Relaxed structures: Ge5SSe2Te2

In Ge5SSe2Te2, every Ge atom was replaced by Sn or Pb. Each began in the structure of Ge5SSe2Te2, and the atoms and the lattice relaxed within its symmetry.

Ge5SSe2Te2 (R3m), relaxed in LDA (CP2K):
{"group": "R3m", "cell": {"a": 3.965, "c": 49.955}, "sites": [["Ge", "3a", 0, 0, 0.0098], ["Ge", "3a", 0, 0, 0.1976], ["Ge", "3a", 0, 0, 0.402], ["Ge", "3a", 0, 0, 0.604], ["Ge", "3a", 0, 0, 0.7999], ["S", "3a", 0, 0, 0.6998], ["Se", "3a", 0, 0, 0.0955], ["Se", "3a", 0, 0, 0.4935], ["Te", "3a", 0, 0, 0.3021], ["Te", "3a", 0, 0, 0.8957]]}

Sn5SSe2Te2 (R3m), relaxed in LDA (CP2K):
{"group": "R3m", "cell": {"a": 4.249, "c": 51.715}, "sites": [["S", "3a", 0, 0, 0.7032], ["Se", "3a", 0, 0, 0.0983], ["Se", "3a", 0, 0, 0.496], ["Sn", "3a", 0, 0, 0.0076], ["Sn", "3a", 0, 0, 0.1947], ["Sn", "3a", 0, 0, 0.3996], ["Sn", "3a", 0, 0, 0.6012], ["Sn", "3a", 0, 0, 0.7972], ["Te", "3a", 0, 0, 0.3043], ["Te", "3a", 0, 0, 0.8978]]}

Pb5SSe2Te2 (R3m), relaxed in PBEsol (our DFT code):
{"group": "R3m", "cell": {"a": 4.382, "c": 53.608}, "sites": [["Pb", "3a", 0, 0, 0.0071], ["Pb", "3a", 0, 0, 0.1948], ["Pb", "3a", 0, 0, 0.3995], ["Pb", "3a", 0, 0, 0.6009], ["Pb", "3a", 0, 0, 0.7973], ["S", "3a", 0, 0, 0.7032], ["Se", "3a", 0, 0, 0.0986], ["Se", "3a", 0, 0, 0.4965], ["Te", "3a", 0, 0, 0.304], ["Te", "3a", 0, 0, 0.8981]]}

Pb5SSe2Te2 (R3m), relaxed in LDA (CP2K):
{"group": "R3m", "cell": {"a": 4.319, "c": 52.767}, "sites": [["Pb", "3a", 0, 0, 0.007], ["Pb", "3a", 0, 0, 0.1946], ["Pb", "3a", 0, 0, 0.3995], ["Pb", "3a", 0, 0, 0.6008], ["Pb", "3a", 0, 0, 0.7971], ["S", "3a", 0, 0, 0.7034], ["Se", "3a", 0, 0, 0.0988], ["Se", "3a", 0, 0, 0.4965], ["Te", "3a", 0, 0, 0.3042], ["Te", "3a", 0, 0, 0.8981]]}

Sn5SSe2Te2 (R3m), held on the lattice of Ge5SSe2Te2, relaxed in PBEsol (our DFT code):
{"group": "R3m", "cell": {"a": 3.992, "c": 50.052}, "sites": [["S", "3a", 0, 0, 0.2964], ["Se", "3a", 0, 0, 0.5044], ["Se", "3a", 0, 0, 0.9021], ["Sn", "3a", 0, 0, 0.2032], ["Sn", "3a", 0, 0, 0.3986], ["Sn", "3a", 0, 0, 0.6008], ["Sn", "3a", 0, 0, 0.8056], ["Sn", "3a", 0, 0, 0.9918], ["Te", "3a", 0, 0, 0.1022], ["Te", "3a", 0, 0, 0.695]]}

Sn5SSe2Te2 (R3m), held on the lattice of Ge5SSe2Te2, relaxed in LDA (CP2K):
{"group": "R3m", "cell": {"a": 3.964, "c": 50.024}, "sites": [["S", "3a", 0, 0, 0.7036], ["Se", "3a", 0, 0, 0.098], ["Se", "3a", 0, 0, 0.4957], ["Sn", "3a", 0, 0, 0.0079], ["Sn", "3a", 0, 0, 0.1946], ["Sn", "3a", 0, 0, 0.3993], ["Sn", "3a", 0, 0, 0.6013], ["Sn", "3a", 0, 0, 0.7969], ["Te", "3a", 0, 0, 0.3049], ["Te", "3a", 0, 0, 0.8978]]}
